Relaxed structures: SrCa3S4

In SrCa3S4, every Ca atom was replaced by Mg or Ba. Each began in the structure of SrCa3S4, and the atoms and the lattice relaxed within its symmetry.

SrCa3S4 (P4/mmm), relaxed in HSE06 (VASP):
{"group": "P4/mmm", "cell": {"a": 4.103, "c": 11.573}, "sites": [["Ca", "1b", 0, 0, 0.5], ["Ca", "2h", 0.5, 0.5, 0.2544], ["S", "1c", 0.5, 0.5, 0], ["S", "1d", 0.5, 0.5, 0.5], ["S", "2g", 0, 0, 0.2564], ["Sr", "1a", 0, 0, 0]]}

SrCa3S4 (P4/mmm), relaxed in WC (GPAW):
{"group": "P4/mmm", "cell": {"a": 4.06, "c": 11.447}, "sites": [["Ca", "1b", 0, 0, 0.5], ["Ca", "2h", 0.5, 0.5, 0.2543], ["S", "1c", 0.5, 0.5, 0], ["S", "1d", 0.5, 0.5, 0.5], ["S", "2g", 0, 0, 0.2564], ["Sr", "1a", 0, 0, 0]]}

SrCa3S4 (P4/mmm), relaxed in SCAN (VASP):
{"group": "P4/mmm", "cell": {"a": 4.1, "c": 11.562}, "sites": [["Ca", "1b", 0, 0, 0.5], ["Ca", "2h", 0.5, 0.5, 0.254], ["S", "1c", 0.5, 0.5, 0], ["S", "1d", 0.5, 0.5, 0.5], ["S", "2g", 0, 0, 0.256], ["Sr", "1a", 0, 0, 0]]}

SrCa3S4 (P4/mmm), relaxed in mBEEF (VASP):
{"group": "P4/mmm", "cell": {"a": 4.135, "c": 11.657}, "sites": [["Ca", "1b", 0, 0, 0.5], ["Ca", "2h", 0.5, 0.5, 0.2542], ["S", "1c", 0.5, 0.5, 0], ["S", "1d", 0.5, 0.5, 0.5], ["S", "2g", 0, 0, 0.2562], ["Sr", "1a", 0, 0, 0]]}

SrCa3S4 (P4/mmm), relaxed in vdW-DF (SIESTA):
{"group": "P4/mmm", "cell": {"a": 4.166, "c": 11.749}, "sites": [["Ca", "1b", 0, 0, 0.5], ["Ca", "2h", 0.5, 0.5, 0.2549], ["S", "1c", 0.5, 0.5, 0], ["S", "1d", 0.5, 0.5, 0.5], ["S", "2g", 0, 0, 0.2568], ["Sr", "1a", 0, 0, 0]]}

SrMg3S4 (P4/mmm), unstable to distortion according to a learned potential, relaxed in HSE06 (VASP):
{"group": "P4/mmm", "cell": {"a": 3.908, "c": 10.701}, "sites": [["Mg", "1b", 0, 0, 0.5], ["Mg", "2h", 0.5, 0.5, 0.2641], ["S", "1c", 0.5, 0.5, 0], ["S", "1d", 0.5, 0.5, 0.5], ["S", "2g", 0, 0, 0.2686], ["Sr", "1a", 0, 0, 0]]}

SrMg3S4 (P4/mmm), unstable to distortion according to a learned potential, relaxed in SCAN (VASP):
{"group": "P4/mmm", "cell": {"a": 3.909, "c": 10.696}, "sites": [["Mg", "1b", 0, 0, 0.5], ["Mg", "2h", 0.5, 0.5, 0.2641], ["S", "1c", 0.5, 0.5, 0], ["S", "1d", 0.5, 0.5, 0.5], ["S", "2g", 0, 0, 0.2689], ["Sr", "1a", 0, 0, 0]]}

SrMg3S4 (P4/mmm), unstable to distortion according to a learned potential, relaxed in mBEEF (VASP):
{"group": "P4/mmm", "cell": {"a": 3.916, "c": 10.715}, "sites": [["Mg", "1b", 0, 0, 0.5], ["Mg", "2h", 0.5, 0.5, 0.2656], ["S", "1c", 0.5, 0.5, 0], ["S", "1d", 0.5, 0.5, 0.5], ["S", "2g", 0, 0, 0.2697], ["Sr", "1a", 0, 0, 0]]}

SrMg3S4 (P4/mmm), unstable to distortion according to a learned potential, relaxed in vdW-DF (SIESTA):
{"group": "P4/mmm", "cell": {"a": 3.987, "c": 10.937}, "sites": [["Mg", "1b", 0, 0, 0.5], ["Mg", "2h", 0.5, 0.5, 0.2636], ["S", "1c", 0.5, 0.5, 0], ["S", "1d", 0.5, 0.5, 0.5], ["S", "2g", 0, 0, 0.2682], ["Sr", "1a", 0, 0, 0]]}

SrBa3S4 (P4/mmm), relaxed in HSE06 (VASP):
{"group": "P4/mmm", "cell": {"a": 4.475, "c": 12.632}, "sites": [["Ba", "1b", 0, 0, 0.5], ["Ba", "2h", 0.5, 0.5, 0.2458], ["S", "1c", 0.5, 0.5, 0], ["S", "1d", 0.5, 0.5, 0.5], ["S", "2g", 0, 0, 0.2427], ["Sr", "1a", 0, 0, 0]]}

SrBa3S4 (P4/mmm), relaxed in WC (GPAW):
{"group": "P4/mmm", "cell": {"a": 4.436, "c": 12.519}, "sites": [["Ba", "1b", 0, 0, 0.5], ["Ba", "2h", 0.5, 0.5, 0.2461], ["S", "1c", 0.5, 0.5, 0], ["S", "1d", 0.5, 0.5, 0.5], ["S", "2g", 0, 0, 0.2427], ["Sr", "1a", 0, 0, 0]]}

SrBa3S4 (P4/mmm), relaxed in SCAN (VASP):
{"group": "P4/mmm", "cell": {"a": 4.48, "c": 12.646}, "sites": [["Ba", "1b", 0, 0, 0.5], ["Ba", "2h", 0.5, 0.5, 0.2461], ["S", "1c", 0.5, 0.5, 0], ["S", "1d", 0.5, 0.5, 0.5], ["S", "2g", 0, 0, 0.2429], ["Sr", "1a", 0, 0, 0]]}

SrBa3S4 (P4/mmm), relaxed in mBEEF (VASP):
{"group": "P4/mmm", "cell": {"a": 4.502, "c": 12.716}, "sites": [["Ba", "1b", 0, 0, 0.5], ["Ba", "2h", 0.5, 0.5, 0.2455], ["S", "1c", 0.5, 0.5, 0], ["S", "1d", 0.5, 0.5, 0.5], ["S", "2g", 0, 0, 0.2423], ["Sr", "1a", 0, 0, 0]]}

SrBa3S4 (P4/mmm), relaxed in vdW-DF (SIESTA):
{"group": "P4/mmm", "cell": {"a": 4.557, "c": 12.86}, "sites": [["Ba", "1b", 0, 0, 0.5], ["Ba", "2h", 0.5, 0.5, 0.2459], ["S", "1c", 0.5, 0.5, 0], ["S", "1d", 0.5, 0.5, 0.5], ["S", "2g", 0, 0, 0.2426], ["Sr", "1a", 0, 0, 0]]}
